Relaxed structures: Sr2TiO4

Biaxial strain was applied to Sr2TiO4 in the (001) plane. Positive strain is tensile. The atoms and the rest of the lattice relaxed, so that the only stress is the imposed one.

Sr2TiO4 (I4/mmm), relaxed in WC (SIESTA):
{"group": "I4/mmm", "cell": {"a": 3.876, "c": 12.558}, "sites": [["O", "4c", 0, 0.5, 0], ["O", "4e", 0, 0, 0.1582], ["Sr", "4e", 0, 0, 0.3546], ["Ti", "2a", 0, 0, 0]]}

Sr2TiO4 (I4/mmm), -1% biaxial strain in the (001) plane, relaxed in PBEsol (VASP):
{"group": "I4/mmm", "cell": {"a": 3.837, "c": 12.606}, "sites": [["O", "4c", 0, 0.5, 0], ["O", "4e", 0, 0, 0.1584], ["Sr", "4e", 0, 0, 0.3542], ["Ti", "2a", 0, 0, 0]]}

Sr2TiO4 (I4/mmm), -1% biaxial strain in the (001) plane, relaxed in r2SCAN (VASP):
{"group": "I4/mmm", "cell": {"a": 3.855, "c": 12.699}, "sites": [["O", "4c", 0, 0.5, 0], ["O", "4e", 0, 0, 0.1578], ["Sr", "4e", 0, 0, 0.354], ["Ti", "2a", 0, 0, 0]]}

Sr2TiO4 (I4/mmm), -1% biaxial strain in the (001) plane, relaxed in WC (SIESTA):
{"group": "I4/mmm", "cell": {"a": 3.837, "c": 12.639}, "sites": [["O", "4c", 0, 0.5, 0], ["O", "4e", 0, 0, 0.1582], ["Sr", "4e", 0, 0, 0.3539], ["Ti", "2a", 0, 0, 0]]}

Sr2TiO4 (I4/mmm), -2% biaxial strain in the (001) plane, relaxed in PBEsol (VASP):
{"group": "I4/mmm", "cell": {"a": 3.798, "c": 12.694}, "sites": [["O", "4c", 0, 0.5, 0], ["O", "4e", 0, 0, 0.1583], ["Sr", "4e", 0, 0, 0.3535], ["Ti", "2a", 0, 0, 0]]}

Sr2TiO4 (I4/mmm), -2% biaxial strain in the (001) plane, relaxed in r2SCAN (VASP):
{"group": "I4/mmm", "cell": {"a": 3.816, "c": 12.788}, "sites": [["O", "4c", 0, 0.5, 0], ["O", "4e", 0, 0, 0.1577], ["Sr", "4e", 0, 0, 0.3533], ["Ti", "2a", 0, 0, 0]]}

Sr2TiO4 (I4/mmm), -2% biaxial strain in the (001) plane, relaxed in WC (SIESTA):
{"group": "I4/mmm", "cell": {"a": 3.798, "c": 12.722}, "sites": [["O", "4c", 0, 0.5, 0], ["O", "4e", 0, 0, 0.1582], ["Sr", "4e", 0, 0, 0.3532], ["Ti", "2a", 0, 0, 0]]}

Sr2TiO4 (I4/mmm), -3% biaxial strain in the (001) plane, relaxed in PBEsol (VASP):
{"group": "I4/mmm", "cell": {"a": 3.76, "c": 12.782}, "sites": [["O", "4c", 0, 0.5, 0], ["O", "4e", 0, 0, 0.1583], ["Sr", "4e", 0, 0, 0.3529], ["Ti", "2a", 0, 0, 0]]}

Sr2TiO4 (I4/mmm), -3% biaxial strain in the (001) plane, relaxed in r2SCAN (VASP):
{"group": "I4/mmm", "cell": {"a": 3.777, "c": 12.879}, "sites": [["O", "4c", 0, 0.5, 0], ["O", "4e", 0, 0, 0.1577], ["Sr", "4e", 0, 0, 0.3527], ["Ti", "2a", 0, 0, 0]]}

Sr2TiO4 (I4/mmm), -3% biaxial strain in the (001) plane, relaxed in WC (SIESTA):
{"group": "I4/mmm", "cell": {"a": 3.76, "c": 12.809}, "sites": [["O", "4c", 0, 0.5, 0], ["O", "4e", 0, 0, 0.1582], ["Sr", "4e", 0, 0, 0.3526], ["Ti", "2a", 0, 0, 0]]}

Sr2TiO4 (I4/mmm), -3% biaxial strain in the (001) plane, other dimensions held, relaxed in PBEsol (VASP):
{"group": "I4/mmm", "cell": {"a": 3.76, "c": 12.521}, "sites": [["O", "4c", 0, 0.5, 0], ["O", "4e", 0, 0, 0.1594], ["Sr", "4e", 0, 0, 0.3531], ["Ti", "2a", 0, 0, 0]]}

Sr2TiO4 (I4/mmm), -3% biaxial strain in the (001) plane, other dimensions held, relaxed in r2SCAN (VASP):
{"group": "I4/mmm", "cell": {"a": 3.777, "c": 12.614}, "sites": [["O", "4c", 0, 0.5, 0], ["O", "4e", 0, 0, 0.1589], ["Sr", "4e", 0, 0, 0.3529], ["Ti", "2a", 0, 0, 0]]}

Sr2TiO4 (I4/mmm), -3% biaxial strain in the (001) plane, other dimensions held, relaxed in WC (SIESTA):
{"group": "I4/mmm", "cell": {"a": 3.76, "c": 12.558}, "sites": [["O", "4c", 0, 0.5, 0], ["O", "4e", 0, 0, 0.1593], ["Sr", "4e", 0, 0, 0.3528], ["Ti", "2a", 0, 0, 0]]}
